Tetragonal MnCo2InGa2 from first principles

MnCo2InGa2 was derived from MnCo2Ga3 (P4/mmm) by replacing 33.3% of the Ga by In in an ordered pattern.

Structure relaxed by PBEsol in a DFT program. Relaxed separately: the machine-learned potential SevenNet-l3i5.

Computing times, on virtual CPUs of a shared AMD EPYC server
Method | k-points | One run
PBEsol | 8×8×8 | 2.4 min on 1 CPU
r2SCAN | 8×8×8 | 1.7 min on 2 CPUs
SevenNet-l3i5 | n/a | under 1 s on 1 CPU
PBEsol+DMFT (w2dynamics) | 10×10×10 | not given
One run is the wall time to compute the 12-atom cell from scratch, at fixed geometry with those k-points, plus any analysis of its bands, orbitals and charges, which differs between methods. DMFT's k-points and times are for primitive cells, which can have fewer atoms, and one run covers its bands and all the iterations of its loop.

The formation energy's elemental references include antiferromagnetic fcc Mn. The spins were started parallel, and another order may lie lower.

Formation energy (eV/atom): PBEsol gives −0.093, SevenNet-l3i5 gives −0.088
Spin moment per atom (μB): PBEsol gives 0.44
Volume per atom (Å³): PBEsol gives 13.07, SevenNet-l3i5 gives 13.96
Bulk modulus (GPa): PBEsol gives 146, SevenNet-l3i5 gives 99

It has no band gap in PBEsol, and the states at the Fermi level are mainly Co d and Mn d. The hybrid HSEsol in a DFT program has no result, as its electronic state failed the program's own checks. The hybrid HSE06 in a DFT program has no result, as its electronic state failed the program's own checks. Dynamical mean-field theory (PBEsol+DMFT in w2dynamics; U = 7.3 eV and J = 0.88 eV on Co d; U = 6 eV and J = 0.76 eV on Mn d) describes the paramagnet at 600 K. Such results depend on U and J. The paramagnet is a bad metal, in which d electrons of Mn scatter too strongly to form quasiparticles, so it has no mass enhancement. It has unscreened d moments of up to 2.9 μB.

At 0 K, PBEsol finds no imaginary vibration at the zone centre. Its PBEsol energy of mixing from MnCo2Ga3 and MnCo2In3 in the P4/mmm structure is +34 meV/atom.

The crystal is tetragonal (I4/mmm). Its primitive cell in fractional coordinates:
a, b, c = 3.996, 3.996, 10.22 Å; α, β, γ = 101.27°, 101.27°, 90°
Mn 0 0 0
Mn 0.5 0.5 0
Co 0.1778 0.1778 0.3557
Co 0.6778 0.6778 0.3557
Co 0.3222 0.3222 0.6443
Co 0.8222 0.8222 0.6443
Ga 0.25 0.75 0.5
Ga 0.75 0.25 0.5
Ga 0.5956 0.0956 0.1913
Ga 0.9044 0.4044 0.8087
In 0.0926 0.5926 0.1851
In 0.4074 0.9074 0.8149